Relaxed structures: GeSi2O6

A uniaxial stress strained GeSi2O6 along [100]. Positive strain is tensile. Indices refer to the conventional cell of the ordered crystal (C2). On the hexagonal axes of the simpler crystal in which Si and Ge aren't told apart, [100] is of the type <10-10>. The atoms and the rest of the lattice relaxed, so that the only stress is the imposed one.

GeSi2O6 (C2), +0.8% uniaxial strain along [100], relaxed in PBEsol (Quantum ESPRESSO):
{"group": "C2", "cell": {"a": 8.728, "b": 4.915, "c": 5.496, "beta": 90.57}, "sites": [["Ge", "2a", 0, 0.5357, 0], ["O", "4c", 0.0651, 0.3309, 0.7632], ["O", "4c", 0.145, 0.7456, 0.1128], ["O", "4c", 0.2125, 0.9242, 0.5592], ["Si", "4c", 0.2309, 0.2314, 0.6636]]}

GeSi2O6 (C2), +1.6% uniaxial strain along [100], relaxed in PBEsol (Quantum ESPRESSO):
{"group": "C2", "cell": {"a": 8.798, "b": 4.907, "c": 5.486, "beta": 90.48}, "sites": [["Ge", "2a", 0, 0.5364, 0], ["O", "4c", 0.0675, 0.3307, 0.7652], ["O", "4c", 0.1433, 0.7467, 0.1148], ["O", "4c", 0.2135, 0.923, 0.5611], ["Si", "4c", 0.2318, 0.2314, 0.6642]]}

GeSi2O6 (C2), +2.4% uniaxial strain along [100], relaxed in PBEsol (Quantum ESPRESSO):
{"group": "C2", "cell": {"a": 8.867, "b": 4.9, "c": 5.476, "beta": 90.38}, "sites": [["Ge", "2a", 0, 0.5372, 0], ["O", "4c", 0.0699, 0.3305, 0.7673], ["O", "4c", 0.1416, 0.7478, 0.117], ["O", "4c", 0.2145, 0.9218, 0.563], ["Si", "4c", 0.2327, 0.2313, 0.6648]]}

GeSi2O6 (C2), +2.4% uniaxial strain along [100], other dimensions held, relaxed in PBEsol (Quantum ESPRESSO):
{"group": "C2", "cell": {"a": 8.867, "b": 4.923, "c": 5.506, "beta": 90.66}, "sites": [["Ge", "2a", 0, 0.534, 0], ["O", "4c", 0.0702, 0.3294, 0.7683], ["O", "4c", 0.1414, 0.7442, 0.1171], ["O", "4c", 0.2143, 0.9267, 0.5584], ["Si", "4c", 0.2328, 0.2326, 0.6646]]}
